W2Ru3Al (P4/mmm)

W2Ru3Al was modelled from Ti2Ru3Al (P4/mmm) by replacing Ti by W.

How was it computed?
r2SCAN: meta-GGA DFT (our DFT code), gave the structure
HSE06: hybrid DFT (our DFT code), relaxed for itself

Computing times, on virtual CPUs of a shared AMD EPYC server
Method | k-points | One run
r2SCAN (our DFT code) | 13×13×4 | 51 s on 1 CPU
r2SCAN (VASP) | 13×13×4 | not given
mBEEF (VASP) | 13×13×4 | not given
MS2 (VASP) | 13×13×4 | not given
HSE06 (our DFT code) | 11×11×3 | 46 s on 4 CPUs
HSE12s+SOC (our DFT code) | 11×11×3 | 2.7 min on 12 CPUs
One run is the wall time to compute the 6-atom cell from scratch, at fixed geometry with those k-points, plus any analysis of its bands, orbitals and charges, which differs between methods.

The plasma energy is the unscreened one, from the bands' slopes on the Fermi surface, which was sampled on a fine grid of its own, and not on the k-mesh. It is not the plasmon's energy, which is shifted by transitions between bands. Among metals that have been measured, Drude fits to optical data mostly come within 10% of such values for simple and noble metals. They are up to about 40% lower for transition metals and their compounds, and lower still for strongly correlated ones. The mean over directions is a root mean square, and can be far from the value in any one direction: here the values in the basal plane and along c differ by a factor of up to 1.6. Spin-orbit coupling can matter with W: in tests on metals with 5d elements, it lowered the plasma energy by 5% typically and 17% at most. The product ρλ of resistivity and mean free path follows from the Fermi surface alone, which was sampled on a fine grid of its own, and not on the k-mesh. It assumes one mean free path λ for all electrons, and gives neither ρ nor λ by itself. The smaller it is, the less resistivity a thin film's or wire's surfaces add. As a guide to real films it is rough: among metals that have been measured, fits to resistivity against thickness match it for some, and are larger for most, at times tenfold. The mean over directions is a harmonic one, and can be far from the value in any one direction: here the values in the basal plane and along c differ by a factor of up to 2.4. Spin-orbit coupling can matter with W: in tests on W and Pt, it raised ρλ by 10 to 25%. HSE06 tends to make a metal's bands too wide and its moments too large, so a GGA is often nearer to measurement.

Where are the atoms?
The crystal is tetragonal (P4/mmm). Its primitive cell in POSCAR format:
W2Ru3Al
1.0
2.9029 0 0
0 2.9029 0
0 0 10.1461
Al W Ru
1 2 3
Direct
0 0 0.5
0 0 0.1788
0 0 0.8212
0.5 0.5 0
0.5 0.5 0.3455
0.5 0.5 0.6545

What does the calculation predict?
Method | Volume per atom (Å³) | Drude plasma energy (mean over directions), in eV | Resistivity times mean free path, ρλ (mean over directions), in 10⁻¹⁶ Ω m² | Bulk modulus (GPa)
r2SCAN | 14.25 | 6.33 | 7.13 | n/a
HSE06 | 14.08 | n/a | n/a | 295

It has no band gap in r2SCAN, and the states at the Fermi level are mainly Ru d and W d. It has none in HSE06 or HSE12s+SOC either. The machine-learned potential SevenNet-l3i5 has no result, as it relaxes the crystal to another structure.

What is known of its stability?
At 0 K, PBEsol in our DFT code finds an imaginary vibration in a supercell of 300 atoms, which may only come from too few k-points, though HSE06 finds no imaginary vibration at the zone centre.